Relaxed structures: Ga2PAs

In Ga2PAs, every P atom was replaced by N or Sb. Each began in the structure of Ga2PAs, and the atoms and the lattice relaxed within its symmetry.

Ga2NAs (P-4m2), relaxed in PBE (CP2K):
{"group": "P-4m2", "cell": {"a": 3.649, "c": 5.167}, "sites": [["As", "1c", 0.5, 0.5, 0.5], ["Ga", "2g", 0, 0.5, 0.1983], ["N", "1a", 0, 0, 0]]}
